Fe6Sn3Si2Ge (Immm)

Fe6Sn3Si2Ge was built from Fe2AlGe (Fm-3m) by replacing Al by Sn, then replacing 66.7% of the Ge by Si in an ordered pattern.

Method
We optimised the atoms and lattice with plane-wave PBEsol, keeping the symmetry. For comparison we relaxed it with the hybrid HSE06 and r2SCAN.

Computing times, on virtual CPUs of a shared AMD EPYC server
Method | k-points | One run
PBEsol | 8×8×8 | 89 s on 1 CPU
r2SCAN | 8×8×8 | 70 s on 1 CPU
HSE06 | 8×8×8 | 53 s on 16 CPUs
One run is the wall time to compute the 12-atom cell from scratch, at fixed geometry with those k-points, plus any analysis of its bands, orbitals and charges, which differs between methods.

The properties listed below are for a state with no moment on Fe. HSE06 tends to make a metal's bands too wide and its moments too large, so a GGA is often nearer to measurement. The density of states is a broadened average over interpolated bands, and can be 20% or more from the value at the Fermi level itself.

Properties
Property | PBEsol | HSE06 | r2SCAN
Formation energy (eV/atom) | 0.027 | 0.741 | 0.440
Volume per atom (Å³) | 12.75 | 12.61 | 12.79
Bulk modulus (GPa) | 190 | n/a | 192
Density of states within 0.4 eV of E_F (states/eV per atom) | 0.76 | 0.18 | 0.64
Shear modulus (GPa) | 30 | n/a | 32
Debye temperature from elasticity (K) | 267 | n/a | 275

It has no band gap in PBEsol, and the states at the Fermi level are mainly Fe d. It has none in HSE06 either. The machine-learned potential SevenNet-0 has no result, as it relaxes the crystal to another structure.

Stability
At 0 K, PBEsol finds no imaginary vibration at the zone centre. In PBEsol it is unstable against its elements.

Structure
The crystal is orthorhombic (Immm). Its primitive cell in fractional coordinates:
a, b, c = 4.129, 5.889, 7.249 Å; α, β, γ = 66.03°, 106.55°, 90°
Sn 0 0 0
Sn 0.3333 0.6667 0.6665
Sn 0.6667 0.3333 0.3335
Fe 0.8317 0.9228 0.6633
Fe 0.1683 0.5861 0.3367
Fe 0.5 0.2476 0
Fe 0.5 0.7524 0
Fe 0.8317 0.4138 0.6633
Fe 0.1683 0.0772 0.3367
Si 0.6672 0.8328 0.3345
Si 0.3328 0.1672 0.6655
Ge 0 0.5 0